Magnetic moments of Eu5Ta4O15 (P-3m1)

The starting structure is Materials Project mp-1192440.

Method
VASP relaxed the atoms and the lattice in PBE+U, with PBE PAW potentials (O, Eu, Ta_pv), a 520 eV cutoff, Gaussian smearing of 0.05 eV, U = 6 eV on Eu f and 5×5×2 k-points along the computed cell's own vectors. The spins are collinear and spin–orbit coupling is left out, so no moment has an orbital part. An atom's moment is the part within a sphere round it, so the atoms' moments needn't add up to the cell's. In a test, a search of spin orders like the one below ended with antiparallel spins for three in four known antiferromagnets, and with parallel ones for seven in eight ferromagnets.

Computing times, on virtual CPUs of a shared server
Method | k-points | Work | Runs | Total CPU time
PBE+U (VASP) | 5×5×2 | 1 cell of 24 atoms, relaxed | 5 | 8.6 h
A total includes any relaxation, mostly from another method's geometry, and further runs for band edges, spin states, other properties or references, whose cells and meshes can differ.

A machine-learned potential finds that the relaxed structure, once disturbed, distorts and gains about 16 meV per atom or more. The PBE+U formation energy is against the pure elements, each relaxed by the same method. It includes the fitted corrections of Wang et al. (2021) that the Materials Project uses: −0.687 eV for each O. In a test on known compounds, such values lay typically 0.05 eV per atom from measured enthalpies, and over 0.18 in one case of ten. It doesn't show whether the crystal is stable against other compounds.

Results
Property | Method and value
Net spin moment of the 24-atom cell | PBE+U gives 35.00 μB
Formation energy | PBE+U gives −3.441 eV/atom
Volume | PBE+U gives 13.71 Å³ per atom

In PBE+U the state given has parallel spins, and a gap at the computed k-points. Its spins started with sizes of 7 μB on Eu. The crystal was first relaxed from a start with parallel spins, and two other patterns of signs were then tried at that geometry. The first state is the one given. The nearest other had antiparallel spins that don't cancel, with a net moment of 7.00 μB for this cell, and lay within 1 meV per atom of Eu of it, above or below. So small a difference leaves the true order open. The relaxation kept the symmetry of the atoms and their starting spins. Any distortions of under 0.02 Å were then averaged out.

Structure
The crystal is trigonal, P-3m1 (No. 164), with a = 5.709 Å, c = 11.659 Å. These and the sites are of the conventional cell, and the computed one has 24 atoms.

Element | Site | Position | Spin moment in PBE+U (μB)
O | 3e | 0, 1/2, 0 | −0.01
O | 6i | 0.1650, 0.3299, 0.1927 | −0.01
O | 6i | 0.3373, 0.1687, 0.3908 | −0.02
Eu | 1a | 0, 0, 0 | 6.72
Eu | 2d | 2/3, 1/3, 0.2236 | 6.72
Eu | 2d | 1/3, 2/3, 0.4422 | 6.73
Ta | 2d | 1/3, 2/3, 0.1040 | 0.02
Ta | 2c | 0, 0, 0.3163 | 0.01